Relaxed structures: WCr4Ga

In WCr4Ga, one Cr atom in 16 was replaced by Cu, Mo or Sb. All runs used one cell of 24 atoms, in which the atoms and the lattice relaxed.

WCr4Ga (F-43m), relaxed in r2SCAN:
{"group": "F-43m", "cell": {"a": 6.715}, "sites": [["Cr", "16e", 0.1248, 0.1248, 0.3752], ["Ga", "4d", 0.25, 0.25, 0.75], ["W", "4a", 0, 0, 0]]}

WCr4Ga (F-43m), relaxed in PBEsol:
{"group": "F-43m", "cell": {"a": 6.685}, "sites": [["Cr", "16e", 0.1246, 0.1246, 0.3754], ["Ga", "4d", 0.25, 0.25, 0.75], ["W", "4a", 0, 0, 0]]}

WCr4Ga (F-43m), relaxed in HSE06:
{"group": "F-43m", "cell": {"a": 6.684}, "sites": [["Cr", "16e", 0.1251, 0.1251, 0.3749], ["Ga", "4d", 0.25, 0.25, 0.75], ["W", "4a", 0, 0, 0]]}

Cu substituting for Cr in WCr4Ga (F-43m), 1 in 16, relaxed in r2SCAN:
{"group": "R3m", "cell": {"a": 9.472, "c": 11.71}, "sites": [["Cr", "9b", 0.0008, 0.5004, 0.3759], ["Cr", "9b", 0.0842, 0.1683, 0.545], ["Cr", "9b", 0.1642, 0.0821, 0.2047], ["Cr", "18c", 0.0021, 0.2523, 0.875], ["Cu", "3a", 0, 0, 0.3767], ["Ga", "3a", 0, 0, 0.7523], ["Ga", "9b", 0.1671, 0.3343, 0.0826], ["W", "3a", 0, 0, 0.9992], ["W", "9b", 0.1678, 0.3356, 0.3325]]}

Cu substituting for Cr in WCr4Ga (F-43m), 1 in 16, relaxed in PBEsol:
{"group": "R3m", "cell": {"a": 9.429, "c": 11.663}, "sites": [["Cr", "9b", 0.0007, 0.5004, 0.376], ["Cr", "9b", 0.0839, 0.1678, 0.5451], ["Cr", "9b", 0.1643, 0.0822, 0.2046], ["Cr", "18c", 0.0024, 0.2525, 0.875], ["Cu", "3a", 0, 0, 0.3765], ["Ga", "3a", 0, 0, 0.7527], ["Ga", "9b", 0.1673, 0.3345, 0.0826], ["W", "3a", 0, 0, 0.9989], ["W", "9b", 0.1679, 0.3359, 0.3324]]}

Cu substituting for Cr in WCr4Ga (F-43m), 1 in 16, relaxed in HSE06:
{"group": "R3m", "cell": {"a": 9.429, "c": 11.677}, "sites": [["Cr", "9b", 0.0011, 0.5005, 0.3757], ["Cr", "9b", 0.0854, 0.1708, 0.5461], ["Cr", "9b", 0.1628, 0.0814, 0.2038], ["Cr", "18c", 0.0014, 0.2517, 0.875], ["Cu", "3a", 0, 0, 0.378], ["Ga", "3a", 0, 0, 0.752], ["Ga", "9b", 0.1672, 0.3344, 0.0824], ["W", "3a", 0, 0, 0.9997], ["W", "9b", 0.1676, 0.3352, 0.3322]]}

Mo substituting for Cr in WCr4Ga (F-43m), 1 in 16, relaxed in r2SCAN:
{"group": "R3m", "cell": {"a": 9.534, "c": 11.749}, "sites": [["Cr", "9b", 0.0845, 0.169, 0.5458], ["Cr", "9b", 0.1668, 0.3336, 0.7083], ["Cr", "9b", 0.1697, 0.0848, 0.2047], ["Cr", "18c", 0.0003, 0.2497, 0.8746], ["Ga", "3a", 0, 0, 0.7515], ["Ga", "9b", 0.0041, 0.5021, 0.7501], ["Mo", "3a", 0, 0, 0.3753], ["W", "3a", 0, 0, 0.9983], ["W", "9b", 0.1682, 0.3365, 0.3334]]}

Mo substituting for Cr in WCr4Ga (F-43m), 1 in 16, relaxed in PBEsol:
{"group": "R3m", "cell": {"a": 9.492, "c": 11.691}, "sites": [["Cr", "9b", 0.0844, 0.1687, 0.5457], ["Cr", "9b", 0.1668, 0.3336, 0.7086], ["Cr", "9b", 0.1699, 0.0849, 0.2046], ["Cr", "18c", 0.0006, 0.2498, 0.8745], ["Ga", "3a", 0, 0, 0.7515], ["Ga", "9b", 0.004, 0.502, 0.7502], ["Mo", "3a", 0, 0, 0.3753], ["W", "3a", 0, 0, 0.9984], ["W", "9b", 0.1683, 0.3366, 0.3335]]}

Mo substituting for Cr in WCr4Ga (F-43m), 1 in 16, relaxed in HSE06:
{"group": "R3m", "cell": {"a": 9.486, "c": 11.708}, "sites": [["Cr", "9b", 0.085, 0.1701, 0.5464], ["Cr", "9b", 0.1668, 0.3336, 0.7079], ["Cr", "9b", 0.1695, 0.0847, 0.2044], ["Cr", "18c", 0.0836, 0.4169, 0.5413], ["Ga", "3a", 0, 0, 0.7517], ["Ga", "9b", 0.0036, 0.5018, 0.7501], ["Mo", "3a", 0, 0, 0.3755], ["W", "3a", 0, 0, 0.9979], ["W", "9b", 0.1679, 0.3359, 0.3334]]}

Sb substituting for Cr in WCr4Ga (F-43m), 1 in 16, relaxed in r2SCAN:
{"group": "R3m", "cell": {"a": 9.595, "c": 11.817}, "sites": [["Cr", "9b", 0.088, 0.176, 0.5504], ["Cr", "9b", 0.1668, 0.3335, 0.7098], ["Cr", "9b", 0.1709, 0.0854, 0.2007], ["Cr", "18c", 0.0018, 0.2508, 0.8746], ["Ga", "3a", 0, 0, 0.7526], ["Ga", "9b", 0.0161, 0.508, 0.7499], ["Sb", "3a", 0, 0, 0.3778], ["W", "3a", 0, 0, 0.9948], ["W", "9b", 0.1699, 0.3398, 0.3316]]}

Sb substituting for Cr in WCr4Ga (F-43m), 1 in 16, relaxed in PBEsol:
{"group": "R3m", "cell": {"a": 9.553, "c": 11.762}, "sites": [["Cr", "9b", 0.0878, 0.1755, 0.5506], ["Cr", "9b", 0.1667, 0.3335, 0.7099], ["Cr", "9b", 0.1708, 0.0854, 0.2004], ["Cr", "18c", 0.002, 0.2507, 0.8746], ["Ga", "3a", 0, 0, 0.7526], ["Ga", "9b", 0.016, 0.508, 0.75], ["Sb", "3a", 0, 0, 0.3777], ["W", "3a", 0, 0, 0.9949], ["W", "9b", 0.17, 0.3399, 0.3316]]}

Sb substituting for Cr in WCr4Ga (F-43m), 1 in 16, relaxed in HSE06:
{"group": "R3m", "cell": {"a": 9.549, "c": 11.768}, "sites": [["Cr", "9b", 0.0002, 0.5001, 0.3758], ["Cr", "9b", 0.089, 0.1779, 0.5502], ["Cr", "9b", 0.1711, 0.0856, 0.2012], ["Cr", "18c", 0.0019, 0.251, 0.8745], ["Ga", "3a", 0, 0, 0.7526], ["Ga", "9b", 0.0154, 0.5077, 0.7501], ["Sb", "3a", 0, 0, 0.378], ["W", "3a", 0, 0, 0.9949], ["W", "9b", 0.1698, 0.3396, 0.3317]]}
